Relaxed structures: Ta2WSi2

One point defect at a time was put into Ta2WSi2: Ta vacancy; W vacancy; Ta-on-W antisite. The perfect cell has 30 atoms. Its lattice was held, and the atoms relaxed.

Ta2WSi2 (P4/mbm), relaxed in PBEsol:
{"group": "P4/mbm", "cell": {"a": 6.531, "c": 3.518}, "sites": [["Si", "4h", 0.1309, 0.3691, 0.5], ["Ta", "4g", 0.1683, 0.6683, 0], ["W", "2b", 0, 0, 0.5]]}

Ta2WSi2 (P4/mbm), relaxed in r2SCAN+SOC:
{"group": "P4/mbm", "cell": {"a": 6.54, "c": 3.539}, "sites": [["Si", "4h", 0.1305, 0.3695, 0.5], ["Ta", "4g", 0.1685, 0.6685, 0], ["W", "2b", 0, 0, 0.5]]}

A neutral Ta vacancy in Ta2WSi2 (P4/mbm), 30-atom cell, relaxed in r2SCAN:
{"group": "Amm2", "cell": {"a": 10.61, "b": 9.256, "c": 9.256}, "sites": [["Si", "2b", 0.5, 0, 0.1308], ["Si", "2b", 0.5, 0, 0.8715], ["Si", "4c", 0.1499, 0, 0.8521], ["Si", "4c", 0.1697, 0, 0.1246], ["Si", "4e", 0.5, 0.1306, 0.5002], ["Si", "8f", 0.1582, 0.1262, 0.5102], ["Ta", "2a", 0, 0, 0.3268], ["Ta", "4c", 0.3299, 0, 0.3317], ["Ta", "4c", 0.3337, 0, 0.6717], ["Ta", "4d", 0, 0.168, 0.0044], ["Ta", "8f", 0.3307, 0.1702, 0.9953], ["W", "4e", 0.5, 0.2491, 0.2506], ["W", "8f", 0.1706, 0.2453, 0.2524]]}

A neutral Ta vacancy in Ta2WSi2 (P4/mbm), 30-atom cell, relaxed in PBEsol:
{"group": "Amm2", "cell": {"a": 10.553, "b": 9.237, "c": 9.237}, "sites": [["Si", "2b", 0.5, 0, 0.1316], ["Si", "2b", 0.5, 0, 0.8716], ["Si", "4c", 0.1484, 0, 0.8497], ["Si", "4c", 0.1698, 0, 0.1246], ["Si", "4e", 0.5, 0.1312, 0.5003], ["Si", "8f", 0.1577, 0.1265, 0.5108], ["Ta", "2a", 0, 0, 0.327], ["Ta", "4c", 0.3293, 0, 0.3323], ["Ta", "4c", 0.334, 0, 0.6716], ["Ta", "4d", 0, 0.1676, 0.0044], ["Ta", "8f", 0.3302, 0.1701, 0.9948], ["W", "4e", 0.5, 0.2491, 0.2508], ["W", "8f", 0.1701, 0.245, 0.2528]]}

A neutral Ta vacancy in Ta2WSi2 (P4/mbm), 30-atom cell, relaxed in r2SCAN+SOC:
{"group": "Amm2", "cell": {"a": 10.616, "b": 9.249, "c": 9.249}, "sites": [["Si", "2b", 0.5, 0, 0.1308], ["Si", "2b", 0.5, 0, 0.8714], ["Si", "4c", 0.1497, 0, 0.8518], ["Si", "4c", 0.1697, 0, 0.1247], ["Si", "4e", 0.5, 0.1307, 0.5004], ["Si", "8f", 0.1582, 0.1263, 0.5102], ["Ta", "2a", 0, 0, 0.3269], ["Ta", "4c", 0.3299, 0, 0.3317], ["Ta", "4c", 0.3337, 0, 0.6716], ["Ta", "4d", 0, 0.1679, 0.0046], ["Ta", "8f", 0.3306, 0.1701, 0.9953], ["W", "4e", 0.5, 0.249, 0.2507], ["W", "8f", 0.1708, 0.2454, 0.2525]]}

A neutral W vacancy in Ta2WSi2 (P4/mbm), 30-atom cell, relaxed in r2SCAN:
{"group": "P4/m", "cell": {"a": 6.545, "c": 10.61}, "sites": [["Si", "4j", 0.1219, 0.3587, 0], ["Si", "8l", 0.1277, 0.3684, 0.3323], ["Ta", "4k", 0.174, 0.6674, 0.5], ["Ta", "8l", 0.1722, 0.6675, 0.1656], ["W", "1c", 0.5, 0.5, 0], ["W", "2g", 0, 0, 0.3405], ["W", "2h", 0.5, 0.5, 0.3229]]}

A neutral W vacancy in Ta2WSi2 (P4/mbm), 30-atom cell, relaxed in PBEsol:
{"group": "P4/m", "cell": {"a": 6.531, "c": 10.553}, "sites": [["Si", "4j", 0.122, 0.3578, 0], ["Si", "8l", 0.1281, 0.3679, 0.3323], ["Ta", "4k", 0.1741, 0.6668, 0.5], ["Ta", "8l", 0.1719, 0.667, 0.1657], ["W", "1c", 0.5, 0.5, 0], ["W", "2g", 0, 0, 0.3412], ["W", "2h", 0.5, 0.5, 0.3226]]}

A neutral W vacancy in Ta2WSi2 (P4/mbm), 30-atom cell, relaxed in r2SCAN+SOC:
{"group": "P4/m", "cell": {"a": 6.54, "c": 10.616}, "sites": [["Si", "4j", 0.122, 0.3585, 0], ["Si", "8l", 0.1278, 0.3684, 0.3324], ["Ta", "4k", 0.1739, 0.6671, 0.5], ["Ta", "8l", 0.172, 0.6674, 0.1657], ["W", "1c", 0.5, 0.5, 0], ["W", "2g", 0, 0, 0.3408], ["W", "2h", 0.5, 0.5, 0.3231]]}

A neutral Ta-on-W antisite in Ta2WSi2 (P4/mbm), 30-atom cell, relaxed in r2SCAN:
{"group": "P4/m", "cell": {"a": 6.545, "c": 10.61}, "sites": [["Si", "4j", 0.1329, 0.3734, 0], ["Si", "8l", 0.1301, 0.3692, 0.3334], ["Ta", "1a", 0, 0, 0], ["Ta", "4k", 0.1691, 0.668, 0.5], ["Ta", "8l", 0.1685, 0.6696, 0.1667], ["W", "1c", 0.5, 0.5, 0], ["W", "2g", 0, 0, 0.3357], ["W", "2h", 0.5, 0.5, 0.3346]]}

A neutral Ta-on-W antisite in Ta2WSi2 (P4/mbm), 30-atom cell, relaxed in PBEsol:
{"group": "P4/m", "cell": {"a": 6.531, "c": 10.553}, "sites": [["Si", "4j", 0.1332, 0.3729, 0], ["Si", "8l", 0.1305, 0.3688, 0.3334], ["Ta", "1a", 0, 0, 0], ["Ta", "4k", 0.1689, 0.6678, 0.5], ["Ta", "8l", 0.1683, 0.6695, 0.1667], ["W", "1c", 0.5, 0.5, 0], ["W", "2g", 0, 0, 0.336], ["W", "2h", 0.5, 0.5, 0.3345]]}

A neutral Ta-on-W antisite in Ta2WSi2 (P4/mbm), 30-atom cell, relaxed in r2SCAN+SOC:
{"group": "P4/m", "cell": {"a": 6.54, "c": 10.616}, "sites": [["Si", "4j", 0.1328, 0.3732, 0], ["Si", "8l", 0.1301, 0.3692, 0.3334], ["Ta", "1a", 0, 0, 0], ["Ta", "4k", 0.1691, 0.6681, 0.5], ["Ta", "8l", 0.1686, 0.6696, 0.1667], ["W", "1c", 0.5, 0.5, 0], ["W", "2g", 0, 0, 0.3356], ["W", "2h", 0.5, 0.5, 0.3347]]}
